Relaxed structures: RuNiGe2Si2

In RuNiGe2Si2, every Ni atom was replaced by Co, Pd or Pt. Each began in the structure of RuNiGe2Si2, and the atoms and the lattice relaxed within its symmetry.

RuNiGe2Si2 (R-3m), unstable to distortion according to a learned potential, relaxed in PBEsol (VASP):
{"group": "R-3m", "cell": {"a": 3.94, "c": 19.941}, "sites": [["Ge", "6c", 0, 0, 0.3817], ["Ni", "3b", 0, 0, 0.5], ["Ru", "3a", 0, 0, 0], ["Si", "6c", 0, 0, 0.1272]]}

RuCoGe2Si2 (R-3m), unstable to distortion according to a learned potential, relaxed in r2SCAN (VASP):
{"group": "R-3m", "cell": {"a": 3.788, "c": 21.107}, "sites": [["Co", "3b", 0, 0, 0.5], ["Ge", "6c", 0, 0, 0.3905], ["Ru", "3a", 0, 0, 0], ["Si", "6c", 0, 0, 0.1276]]}

RuCoGe2Si2 (R-3m), unstable to distortion according to a learned potential, relaxed in PBEsol (VASP):
{"group": "R-3m", "cell": {"a": 3.808, "c": 20.814}, "sites": [["Co", "3b", 0, 0, 0.5], ["Ge", "6c", 0, 0, 0.389], ["Ru", "3a", 0, 0, 0], ["Si", "6c", 0, 0, 0.1281]]}

RuPdGe2Si2 (R-3m), relaxed in PBEsol (VASP):
{"group": "R-3m", "cell": {"a": 4.091, "c": 20.162}, "sites": [["Ge", "6c", 0, 0, 0.3744], ["Pd", "3b", 0, 0, 0.5], ["Ru", "3a", 0, 0, 0], ["Si", "6c", 0, 0, 0.1231]]}

RuPtGe2Si2 (R-3m), relaxed in PBEsol (VASP):
{"group": "R-3m", "cell": {"a": 4.059, "c": 20.577}, "sites": [["Ge", "6c", 0, 0, 0.3755], ["Pt", "3b", 0, 0, 0.5], ["Ru", "3a", 0, 0, 0], ["Si", "6c", 0, 0, 0.1214]]}

RuPdGe2Si2 (R-3m), held on the lattice of RuNiGe2Si2, relaxed in r2SCAN (VASP):
{"group": "R-3m", "cell": {"a": 3.934, "c": 20.064}, "sites": [["Ge", "6c", 0, 0, 0.3774], ["Pd", "3b", 0, 0, 0.5], ["Ru", "3a", 0, 0, 0], ["Si", "6c", 0, 0, 0.1212]]}

RuPdGe2Si2 (R-3m), held on the lattice of RuNiGe2Si2, relaxed in PBEsol (VASP):
{"group": "R-3m", "cell": {"a": 3.94, "c": 19.941}, "sites": [["Ge", "6c", 0, 0, 0.3768], ["Pd", "3b", 0, 0, 0.5], ["Ru", "3a", 0, 0, 0], ["Si", "6c", 0, 0, 0.1219]]}
